Relaxed structures: C7H12Cl6N6O6

Hydrostatic pressure was applied to C7H12Cl6N6O6. The atoms and the lattice relaxed at each pressure.

C7H12Cl6N6O6 (C2), relaxed in r2SCAN+D3(BJ) (our DFT code) (doubtful):
{"group": "C2", "cell": {"a": 17.31, "b": 8.493, "c": 5.966, "beta": 98.77}, "sites": [["C", "2a", 0, 0.7948, 0], ["C", "4c", 0.0374, 0.5515, 0.1741], ["C", "4c", 0.1145, 0.0381, 0.5115], ["C", "4c", 0.1661, 0.1219, 0.7174], ["Cl", "4c", 0.1068, 0.2562, 0.8403], ["Cl", "4c", 0.2076, 0.9843, 0.9292], ["Cl", "4c", 0.2433, 0.2244, 0.6124], ["H", "4c", 0.0299, 0.0112, 0.134], ["H", "4c", 0.0674, 0.7784, 0.3124], ["H", "4c", 0.0745, 0.3559, 0.3473], ["H", "4c", 0.1004, 0.5323, 0.4946], ["H", "4c", 0.1375, 0.7376, 0.7178], ["H", "4c", 0.1794, 0.5959, 0.8479], ["N", "2a", 0, 0.4713, 0], ["N", "2a", 0, 0.9487, 0], ["N", "4c", 0.038, 0.7132, 0.1767], ["N", "4c", 0.0754, 0.476, 0.3492], ["O", "4c", 0.0817, 0.1269, 0.3622], ["O", "4c", 0.1118, 0.891, 0.5182], ["O", "4c", 0.13, 0.6295, 0.7651]]}

C7H12Cl6N6O6 (C2), relaxed in rVV10 (our DFT code):
{"group": "C2", "cell": {"a": 17.21, "b": 8.525, "c": 5.986, "beta": 98.51}, "sites": [["C", "2a", 0, 0.7949, 0], ["C", "4c", 0.038, 0.5503, 0.1748], ["C", "4c", 0.1159, 0.0394, 0.5144], ["C", "4c", 0.1667, 0.1232, 0.7218], ["Cl", "4c", 0.1055, 0.2567, 0.8458], ["Cl", "4c", 0.2085, 0.984, 0.9352], ["Cl", "4c", 0.2455, 0.2284, 0.6197], ["H", "4c", 0.0303, 0.0126, 0.1344], ["H", "4c", 0.0682, 0.7782, 0.3131], ["H", "4c", 0.0759, 0.3535, 0.3486], ["H", "4c", 0.1019, 0.5311, 0.4962], ["H", "4c", 0.1392, 0.7376, 0.7177], ["H", "4c", 0.1814, 0.5945, 0.849], ["N", "2a", 0, 0.47, 0], ["N", "2a", 0, 0.9496, 0], ["N", "4c", 0.0384, 0.7128, 0.1773], ["N", "4c", 0.0765, 0.4744, 0.3502], ["O", "4c", 0.0825, 0.1281, 0.3632], ["O", "4c", 0.1136, 0.891, 0.5198], ["O", "4c", 0.1313, 0.6285, 0.7649]]}

C7H12Cl6N6O6 (C2), relaxed in r2SCAN+D4 (VASP):
{"group": "C2", "cell": {"a": 17.209, "b": 8.478, "c": 5.938, "beta": 98.56}, "sites": [["C", "2a", 0, 0.7949, 0], ["C", "4c", 0.0376, 0.5509, 0.175], ["C", "4c", 0.1145, 0.0384, 0.5138], ["C", "4c", 0.1663, 0.1223, 0.7193], ["Cl", "4c", 0.1069, 0.2566, 0.8425], ["Cl", "4c", 0.2079, 0.9845, 0.9308], ["Cl", "4c", 0.2436, 0.2243, 0.6123], ["H", "4c", 0.0299, 0.0121, 0.1348], ["H", "4c", 0.0674, 0.7785, 0.3144], ["H", "4c", 0.0748, 0.3547, 0.3486], ["H", "4c", 0.1008, 0.5317, 0.4972], ["H", "4c", 0.1368, 0.7384, 0.7154], ["H", "4c", 0.1804, 0.5969, 0.8481], ["N", "2a", 0, 0.4705, 0], ["N", "2a", 0, 0.9493, 0], ["N", "4c", 0.0381, 0.7131, 0.1777], ["N", "4c", 0.0758, 0.4752, 0.3509], ["O", "4c", 0.0814, 0.1272, 0.3624], ["O", "4c", 0.1114, 0.8902, 0.5206], ["O", "4c", 0.1305, 0.6294, 0.7642]]}

C7H12Cl6N6O6 (C2), relaxed in HSE06+D3(BJ) (our DFT code):
{"group": "C2", "cell": {"a": 17.69, "b": 8.46, "c": 6.046, "beta": 100.28}, "sites": [["C", "2a", 0, 0.795, 0], ["C", "4c", 0.0371, 0.5513, 0.1737], ["C", "4c", 0.1156, 0.0379, 0.5082], ["C", "4c", 0.1671, 0.1218, 0.7129], ["Cl", "4c", 0.1095, 0.2527, 0.836], ["Cl", "4c", 0.2102, 0.9849, 0.9194], ["Cl", "4c", 0.2404, 0.2271, 0.6111], ["H", "4c", 0.0298, 0.0118, 0.1337], ["H", "4c", 0.0681, 0.7782, 0.3099], ["H", "4c", 0.0736, 0.3554, 0.3465], ["H", "4c", 0.0991, 0.5321, 0.4939], ["H", "4c", 0.1366, 0.7378, 0.7121], ["H", "4c", 0.1773, 0.5972, 0.8481], ["N", "2a", 0, 0.471, 0], ["N", "2a", 0, 0.9489, 0], ["N", "4c", 0.0381, 0.7131, 0.1754], ["N", "4c", 0.0743, 0.4759, 0.3488], ["O", "4c", 0.0818, 0.1262, 0.3613], ["O", "4c", 0.1141, 0.8907, 0.5129], ["O", "4c", 0.1292, 0.6301, 0.7603]]}

C7H12Cl6N6O6 (C2), relaxed in vdW-DF-cx (SIESTA):
{"group": "C2", "cell": {"a": 16.785, "b": 8.469, "c": 5.904, "beta": 97.84}, "sites": [["C", "2a", 0, 0.7963, 0], ["C", "4c", 0.0387, 0.5494, 0.1783], ["C", "4c", 0.1135, 0.0383, 0.517], ["C", "4c", 0.1669, 0.1226, 0.7239], ["Cl", "4c", 0.1049, 0.2577, 0.8519], ["Cl", "4c", 0.21, 0.9804, 0.9342], ["Cl", "4c", 0.2463, 0.228, 0.6127], ["H", "4c", 0.0311, 0.0175, 0.1401], ["H", "4c", 0.0674, 0.7829, 0.3248], ["H", "4c", 0.0779, 0.3483, 0.3525], ["H", "4c", 0.1045, 0.5312, 0.5083], ["H", "4c", 0.1358, 0.7396, 0.7135], ["H", "4c", 0.1857, 0.5993, 0.8432], ["N", "2a", 0, 0.4668, 0], ["N", "2a", 0, 0.9533, 0], ["N", "4c", 0.0387, 0.7138, 0.1819], ["N", "4c", 0.0785, 0.4723, 0.3563], ["O", "4c", 0.0811, 0.1275, 0.3602], ["O", "4c", 0.1078, 0.8884, 0.528], ["O", "4c", 0.1322, 0.6265, 0.761]]}

C7H12Cl6N6O6 (C2), at 1 GPa, relaxed in r2SCAN+D3(BJ) (our DFT code):
{"group": "C2", "cell": {"a": 16.769, "b": 8.45, "c": 5.845, "beta": 97.43}, "sites": [["C", "2a", 0, 0.7953, 0], ["C", "4c", 0.0382, 0.5513, 0.1758], ["C", "4c", 0.1136, 0.0386, 0.5166], ["C", "4c", 0.1665, 0.1219, 0.723], ["Cl", "4c", 0.1056, 0.2581, 0.8486], ["Cl", "4c", 0.2074, 0.9823, 0.9365], ["Cl", "4c", 0.2467, 0.2233, 0.6129], ["H", "4c", 0.0302, 0.0127, 0.1357], ["H", "4c", 0.0663, 0.7793, 0.3185], ["H", "4c", 0.0763, 0.3545, 0.349], ["H", "4c", 0.1028, 0.5316, 0.4984], ["H", "4c", 0.1381, 0.7378, 0.7231], ["H", "4c", 0.1835, 0.5963, 0.849], ["N", "2a", 0, 0.4711, 0], ["N", "2a", 0, 0.9498, 0], ["N", "4c", 0.0379, 0.7135, 0.1795], ["N", "4c", 0.0773, 0.4752, 0.3512], ["O", "4c", 0.0821, 0.1277, 0.363], ["O", "4c", 0.1082, 0.8912, 0.5272], ["O", "4c", 0.1321, 0.6282, 0.7697]]}

C7H12Cl6N6O6 (C2), at 1 GPa, relaxed in rVV10 (our DFT code):
{"group": "C2", "cell": {"a": 16.689, "b": 8.483, "c": 5.894, "beta": 97.3}, "sites": [["C", "2a", 0, 0.7955, 0], ["C", "4c", 0.0386, 0.5503, 0.1759], ["C", "4c", 0.1149, 0.0399, 0.518], ["C", "4c", 0.1672, 0.123, 0.7251], ["Cl", "4c", 0.1044, 0.2582, 0.8518], ["Cl", "4c", 0.2087, 0.9815, 0.9386], ["Cl", "4c", 0.2487, 0.2278, 0.619], ["H", "4c", 0.0306, 0.014, 0.1354], ["H", "4c", 0.0666, 0.7792, 0.3186], ["H", "4c", 0.0776, 0.3522, 0.3493], ["H", "4c", 0.104, 0.5306, 0.4985], ["H", "4c", 0.1391, 0.7378, 0.7215], ["H", "4c", 0.1852, 0.5949, 0.848], ["N", "2a", 0, 0.4698, 0], ["N", "2a", 0, 0.9507, 0], ["N", "4c", 0.0382, 0.7132, 0.1795], ["N", "4c", 0.0781, 0.4738, 0.3513], ["O", "4c", 0.0834, 0.1289, 0.3625], ["O", "4c", 0.109, 0.8914, 0.5281], ["O", "4c", 0.1329, 0.6271, 0.7676]]}

C7H12Cl6N6O6 (C2), at 1 GPa, relaxed in r2SCAN+D4 (VASP):
{"group": "C2", "cell": {"a": 16.694, "b": 8.437, "c": 5.826, "beta": 97.32}, "sites": [["C", "2a", 0, 0.7954, 0], ["C", "4c", 0.0383, 0.5508, 0.1766], ["C", "4c", 0.1137, 0.0389, 0.5185], ["C", "4c", 0.1668, 0.1222, 0.7246], ["Cl", "4c", 0.1057, 0.2583, 0.8501], ["Cl", "4c", 0.2078, 0.9824, 0.9375], ["Cl", "4c", 0.247, 0.2231, 0.6131], ["H", "4c", 0.0302, 0.0135, 0.1363], ["H", "4c", 0.0662, 0.7795, 0.3203], ["H", "4c", 0.0766, 0.3534, 0.3502], ["H", "4c", 0.103, 0.5311, 0.5008], ["H", "4c", 0.1372, 0.7386, 0.7207], ["H", "4c", 0.1843, 0.5973, 0.8492], ["N", "2a", 0, 0.4704, 0], ["N", "2a", 0, 0.9504, 0], ["N", "4c", 0.038, 0.7135, 0.1804], ["N", "4c", 0.0776, 0.4744, 0.3527], ["O", "4c", 0.082, 0.128, 0.3629], ["O", "4c", 0.1077, 0.8905, 0.5292], ["O", "4c", 0.1324, 0.6282, 0.7687]]}

C7H12Cl6N6O6 (C2), at 1 GPa, relaxed in HSE06+D3(BJ) (our DFT code):
{"group": "C2", "cell": {"a": 17.005, "b": 8.424, "c": 5.883, "beta": 98.31}, "sites": [["C", "2a", 0, 0.7953, 0], ["C", "4c", 0.038, 0.5511, 0.1753], ["C", "4c", 0.1147, 0.0385, 0.514], ["C", "4c", 0.1667, 0.1221, 0.7206], ["Cl", "4c", 0.1066, 0.2557, 0.8454], ["Cl", "4c", 0.2083, 0.9838, 0.931], ["Cl", "4c", 0.2443, 0.2254, 0.6141], ["H", "4c", 0.0302, 0.0128, 0.1352], ["H", "4c", 0.0673, 0.779, 0.3157], ["H", "4c", 0.0758, 0.3541, 0.348], ["H", "4c", 0.1022, 0.5314, 0.4974], ["H", "4c", 0.1382, 0.7378, 0.7178], ["H", "4c", 0.1828, 0.5971, 0.8487], ["N", "2a", 0, 0.4708, 0], ["N", "2a", 0, 0.9497, 0], ["N", "4c", 0.0381, 0.7133, 0.1782], ["N", "4c", 0.0767, 0.4751, 0.3505], ["O", "4c", 0.0822, 0.1271, 0.3625], ["O", "4c", 0.111, 0.891, 0.5217], ["O", "4c", 0.1324, 0.6284, 0.7652]]}

C7H12Cl6N6O6 (C2), at 1 GPa, relaxed in vdW-DF-cx (SIESTA):
{"group": "C2", "cell": {"a": 16.38, "b": 8.424, "c": 5.824, "beta": 96.95}, "sites": [["C", "2a", 0, 0.7969, 0], ["C", "4c", 0.0393, 0.5493, 0.1797], ["C", "4c", 0.1131, 0.0386, 0.5209], ["C", "4c", 0.1671, 0.1226, 0.7287], ["Cl", "4c", 0.1033, 0.2594, 0.8569], ["Cl", "4c", 0.2095, 0.9787, 0.9405], ["Cl", "4c", 0.249, 0.2278, 0.6156], ["H", "4c", 0.0315, 0.019, 0.1413], ["H", "4c", 0.0666, 0.7838, 0.3293], ["H", "4c", 0.079, 0.3468, 0.3543], ["H", "4c", 0.1058, 0.5307, 0.5118], ["H", "4c", 0.136, 0.7396, 0.7183], ["H", "4c", 0.1883, 0.5987, 0.8441], ["N", "2a", 0, 0.4667, 0], ["N", "2a", 0, 0.9545, 0], ["N", "4c", 0.0387, 0.7142, 0.1838], ["N", "4c", 0.0798, 0.4716, 0.3582], ["O", "4c", 0.0817, 0.128, 0.3608], ["O", "4c", 0.1054, 0.8884, 0.5345], ["O", "4c", 0.1333, 0.6256, 0.7651]]}

C7H12Cl6N6O6 (C2), at 2 GPa, relaxed in r2SCAN+D3(BJ) (our DFT code):
{"group": "C2", "cell": {"a": 16.401, "b": 8.408, "c": 5.77, "beta": 96.64}, "sites": [["C", "2a", 0, 0.7958, 0], ["C", "4c", 0.0387, 0.551, 0.1771], ["C", "4c", 0.1131, 0.039, 0.5197], ["C", "4c", 0.167, 0.1218, 0.7262], ["Cl", "4c", 0.1049, 0.2591, 0.854], ["Cl", "4c", 0.2079, 0.9804, 0.94], ["Cl", "4c", 0.2491, 0.2234, 0.6131], ["H", "4c", 0.0304, 0.014, 0.1369], ["H", "4c", 0.0654, 0.7801, 0.323], ["H", "4c", 0.0775, 0.353, 0.3505], ["H", "4c", 0.1042, 0.531, 0.5014], ["H", "4c", 0.1381, 0.7382, 0.7263], ["H", "4c", 0.1862, 0.5967, 0.8491], ["N", "2a", 0, 0.4707, 0], ["N", "2a", 0, 0.9509, 0], ["N", "4c", 0.0379, 0.7137, 0.1815], ["N", "4c", 0.0786, 0.4744, 0.3529], ["O", "4c", 0.0825, 0.1283, 0.363], ["O", "4c", 0.1055, 0.8914, 0.5333], ["O", "4c", 0.1332, 0.6275, 0.7726]]}

C7H12Cl6N6O6 (C2), at 2 GPa, relaxed in rVV10 (our DFT code):
{"group": "C2", "cell": {"a": 16.334, "b": 8.444, "c": 5.828, "beta": 96.5}, "sites": [["C", "2a", 0, 0.7959, 0], ["C", "4c", 0.0391, 0.5501, 0.1769], ["C", "4c", 0.1145, 0.0401, 0.5201], ["C", "4c", 0.1676, 0.1228, 0.7273], ["Cl", "4c", 0.1034, 0.2589, 0.8555], ["Cl", "4c", 0.2089, 0.9796, 0.9408], ["Cl", "4c", 0.2491, 0.7282, 0.381], ["H", "4c", 0.0309, 0.0152, 0.1362], ["H", "4c", 0.0657, 0.7799, 0.3225], ["H", "4c", 0.0789, 0.351, 0.3499], ["H", "4c", 0.1055, 0.5301, 0.5007], ["H", "4c", 0.1391, 0.7381, 0.724], ["H", "4c", 0.1877, 0.5953, 0.8474], ["N", "2a", 0, 0.4696, 0], ["N", "2a", 0, 0.9517, 0], ["N", "4c", 0.0382, 0.7135, 0.1811], ["N", "4c", 0.0794, 0.4731, 0.3523], ["O", "4c", 0.0841, 0.1293, 0.3614], ["O", "4c", 0.1062, 0.8915, 0.5335], ["O", "4c", 0.134, 0.6264, 0.7698]]}

C7H12Cl6N6O6 (C2), at 2 GPa, relaxed in r2SCAN+D4 (VASP):
{"group": "C2", "cell": {"a": 16.332, "b": 8.393, "c": 5.761, "beta": 96.6}, "sites": [["C", "2a", 0, 0.7959, 0], ["C", "4c", 0.0388, 0.5505, 0.1777], ["C", "4c", 0.1133, 0.0393, 0.5213], ["C", "4c", 0.1673, 0.1221, 0.7276], ["Cl", "4c", 0.1049, 0.2592, 0.8546], ["Cl", "4c", 0.2082, 0.9806, 0.9407], ["Cl", "4c", 0.2494, 0.2236, 0.614], ["H", "4c", 0.0305, 0.0149, 0.1373], ["H", "4c", 0.0653, 0.7802, 0.3244], ["H", "4c", 0.0778, 0.3519, 0.3514], ["H", "4c", 0.1044, 0.5304, 0.5035], ["H", "4c", 0.1371, 0.7388, 0.7236], ["H", "4c", 0.1868, 0.5975, 0.8492], ["N", "2a", 0, 0.4699, 0], ["N", "2a", 0, 0.9516, 0], ["N", "4c", 0.038, 0.7137, 0.1822], ["N", "4c", 0.0788, 0.4736, 0.3541], ["O", "4c", 0.0826, 0.1285, 0.3625], ["O", "4c", 0.1051, 0.8907, 0.5351], ["O", "4c", 0.1334, 0.6274, 0.7711]]}

C7H12Cl6N6O6 (C2), at 2 GPa, relaxed in HSE06+D3(BJ) (our DFT code):
{"group": "C2", "cell": {"a": 16.562, "b": 8.38, "c": 5.811, "beta": 97.43}, "sites": [["C", "2a", 0, 0.7956, 0], ["C", "4c", 0.0386, 0.5505, 0.1763], ["C", "4c", 0.1144, 0.0391, 0.5165], ["C", "4c", 0.1675, 0.1223, 0.7233], ["Cl", "4c", 0.1058, 0.257, 0.8501], ["Cl", "4c", 0.209, 0.982, 0.9338], ["Cl", "4c", 0.2473, 0.2259, 0.6143], ["H", "4c", 0.0306, 0.0141, 0.136], ["H", "4c", 0.0666, 0.7795, 0.3197], ["H", "4c", 0.0774, 0.3524, 0.3492], ["H", "4c", 0.104, 0.5307, 0.4998], ["H", "4c", 0.1381, 0.7383, 0.7207], ["H", "4c", 0.1851, 0.5974, 0.8493], ["N", "2a", 0, 0.47, 0], ["N", "2a", 0, 0.9506, 0], ["N", "4c", 0.0383, 0.7134, 0.1798], ["N", "4c", 0.0782, 0.474, 0.3517], ["O", "4c", 0.0831, 0.128, 0.3614], ["O", "4c", 0.1083, 0.8913, 0.5276], ["O", "4c", 0.1332, 0.6277, 0.7676]]}

C7H12Cl6N6O6 (C2), at 2 GPa, relaxed in vdW-DF-cx (SIESTA):
{"group": "C2", "cell": {"a": 16.066, "b": 8.385, "c": 5.766, "beta": 96.31}, "sites": [["C", "2a", 0, 0.7972, 0], ["C", "4c", 0.0398, 0.5491, 0.1809], ["C", "4c", 0.1127, 0.0388, 0.5233], ["C", "4c", 0.1675, 0.1225, 0.7313], ["Cl", "4c", 0.1023, 0.2605, 0.8603], ["Cl", "4c", 0.2096, 0.9771, 0.9435], ["Cl", "4c", 0.2489, 0.7284, 0.3833], ["H", "4c", 0.0317, 0.0201, 0.1422], ["H", "4c", 0.0657, 0.7845, 0.3329], ["H", "4c", 0.0799, 0.3454, 0.3556], ["H", "4c", 0.1069, 0.5303, 0.5146], ["H", "4c", 0.1361, 0.7399, 0.7212], ["H", "4c", 0.1902, 0.5984, 0.8447], ["N", "2a", 0, 0.4664, 0], ["N", "2a", 0, 0.9555, 0], ["N", "4c", 0.0388, 0.7144, 0.1853], ["N", "4c", 0.0808, 0.4708, 0.3596], ["O", "4c", 0.0822, 0.1283, 0.3606], ["O", "4c", 0.1032, 0.8885, 0.5394], ["O", "4c", 0.134, 0.6251, 0.7677]]}

C7H12Cl6N6O6 (C2), at 3 GPa, relaxed in r2SCAN+D3(BJ) (our DFT code):
{"group": "C2", "cell": {"a": 16.07, "b": 8.365, "c": 5.735, "beta": 96.15}, "sites": [["C", "2a", 0, 0.7961, 0], ["C", "4c", 0.0391, 0.5505, 0.1778], ["C", "4c", 0.1128, 0.0393, 0.5212], ["C", "4c", 0.1678, 0.1217, 0.7273], ["Cl", "4c", 0.1043, 0.2592, 0.8571], ["Cl", "4c", 0.2092, 0.9783, 0.9394], ["Cl", "4c", 0.2489, 0.7252, 0.3869], ["H", "4c", 0.0307, 0.0153, 0.1374], ["H", "4c", 0.0645, 0.7806, 0.326], ["H", "4c", 0.0787, 0.3514, 0.351], ["H", "4c", 0.1054, 0.5304, 0.503], ["H", "4c", 0.1376, 0.7386, 0.7272], ["H", "4c", 0.1883, 0.5975, 0.8473], ["N", "2a", 0, 0.4701, 0], ["N", "2a", 0, 0.9519, 0], ["N", "4c", 0.038, 0.7139, 0.1825], ["N", "4c", 0.0797, 0.4734, 0.3537], ["O", "4c", 0.0833, 0.1287, 0.3617], ["O", "4c", 0.1027, 0.8917, 0.5379], ["O", "4c", 0.1338, 0.627, 0.7732]]}

C7H12Cl6N6O6 (C2), at 3 GPa, relaxed in rVV10 (our DFT code):
{"group": "C2", "cell": {"a": 16.031, "b": 8.401, "c": 5.791, "beta": 95.99}, "sites": [["C", "2a", 0, 0.7963, 0], ["C", "4c", 0.0396, 0.5497, 0.1774], ["C", "4c", 0.1144, 0.0404, 0.5209], ["C", "4c", 0.1684, 0.1227, 0.7277], ["Cl", "4c", 0.1027, 0.2589, 0.8575], ["Cl", "4c", 0.2101, 0.9777, 0.9396], ["Cl", "4c", 0.2472, 0.7302, 0.3812], ["H", "4c", 0.0314, 0.0164, 0.1365], ["H", "4c", 0.0648, 0.7805, 0.3252], ["H", "4c", 0.0802, 0.3494, 0.3499], ["H", "4c", 0.1067, 0.5294, 0.5019], ["H", "4c", 0.1387, 0.7383, 0.7249], ["H", "4c", 0.1897, 0.5959, 0.8458], ["N", "2a", 0, 0.469, 0], ["N", "2a", 0, 0.9527, 0], ["N", "4c", 0.0383, 0.7137, 0.182], ["N", "4c", 0.0806, 0.4722, 0.3527], ["O", "4c", 0.0856, 0.1295, 0.3591], ["O", "4c", 0.1035, 0.8919, 0.5376], ["O", "4c", 0.1346, 0.6257, 0.7705]]}

C7H12Cl6N6O6 (C2), at 3 GPa, relaxed in r2SCAN+D4 (VASP):
{"group": "C2", "cell": {"a": 16.049, "b": 8.355, "c": 5.715, "beta": 96.09}, "sites": [["C", "2a", 0, 0.7962, 0], ["C", "4c", 0.0392, 0.5501, 0.1785], ["C", "4c", 0.1131, 0.0396, 0.5227], ["C", "4c", 0.1679, 0.1221, 0.729], ["Cl", "4c", 0.1043, 0.2594, 0.8579], ["Cl", "4c", 0.2091, 0.9789, 0.9412], ["Cl", "4c", 0.2489, 0.7252, 0.386], ["H", "4c", 0.0308, 0.0159, 0.138], ["H", "4c", 0.0647, 0.7807, 0.3273], ["H", "4c", 0.0789, 0.3504, 0.3521], ["H", "4c", 0.1056, 0.5298, 0.5054], ["H", "4c", 0.1369, 0.7392, 0.7251], ["H", "4c", 0.1887, 0.5981, 0.8484], ["N", "2a", 0, 0.4694, 0], ["N", "2a", 0, 0.9523, 0], ["N", "4c", 0.0381, 0.7138, 0.1833], ["N", "4c", 0.08, 0.4727, 0.355], ["O", "4c", 0.0832, 0.129, 0.3616], ["O", "4c", 0.1031, 0.8909, 0.5389], ["O", "4c", 0.1341, 0.6271, 0.7725]]}

C7H12Cl6N6O6 (C2), at 3 GPa, relaxed in HSE06+D3(BJ) (our DFT code):
{"group": "C2", "cell": {"a": 16.205, "b": 8.337, "c": 5.765, "beta": 96.9}, "sites": [["C", "2a", 0, 0.7959, 0], ["C", "4c", 0.039, 0.55, 0.1774], ["C", "4c", 0.1139, 0.0397, 0.519], ["C", "4c", 0.1686, 0.1221, 0.7252], ["Cl", "4c", 0.106, 0.2575, 0.855], ["Cl", "4c", 0.2106, 0.9795, 0.934], ["Cl", "4c", 0.2498, 0.2267, 0.614], ["H", "4c", 0.0308, 0.0153, 0.1369], ["H", "4c", 0.0655, 0.7801, 0.3235], ["H", "4c", 0.0783, 0.3509, 0.3507], ["H", "4c", 0.105, 0.5302, 0.5024], ["H", "4c", 0.1377, 0.7388, 0.7231], ["H", "4c", 0.1871, 0.5979, 0.8491], ["N", "2a", 0, 0.4693, 0], ["N", "2a", 0, 0.9516, 0], ["N", "4c", 0.0383, 0.7134, 0.1812], ["N", "4c", 0.0791, 0.4731, 0.3534], ["O", "4c", 0.0837, 0.1288, 0.3612], ["O", "4c", 0.1051, 0.8919, 0.5336], ["O", "4c", 0.1338, 0.6273, 0.7691]]}

C7H12Cl6N6O6 (C2), at 3 GPa, relaxed in vdW-DF-cx (SIESTA):
{"group": "C2", "cell": {"a": 15.807, "b": 8.348, "c": 5.721, "beta": 95.81}, "sites": [["C", "2a", 0, 0.7976, 0], ["C", "4c", 0.0402, 0.5488, 0.1817], ["C", "4c", 0.1127, 0.039, 0.5249], ["C", "4c", 0.168, 0.1224, 0.7331], ["Cl", "4c", 0.1016, 0.2612, 0.8628], ["Cl", "4c", 0.21, 0.9754, 0.9451], ["Cl", "4c", 0.2472, 0.7293, 0.3826], ["H", "4c", 0.032, 0.0211, 0.1429], ["H", "4c", 0.0651, 0.7851, 0.3357], ["H", "4c", 0.0808, 0.3442, 0.3566], ["H", "4c", 0.1078, 0.53, 0.5168], ["H", "4c", 0.1362, 0.74, 0.7233], ["H", "4c", 0.1918, 0.5982, 0.8447], ["N", "2a", 0, 0.4662, 0], ["N", "2a", 0, 0.9563, 0], ["N", "4c", 0.0389, 0.7147, 0.1865], ["N", "4c", 0.0818, 0.4701, 0.3607], ["O", "4c", 0.0827, 0.1287, 0.3602], ["O", "4c", 0.1016, 0.8886, 0.5428], ["O", "4c", 0.1345, 0.6247, 0.7697]]}
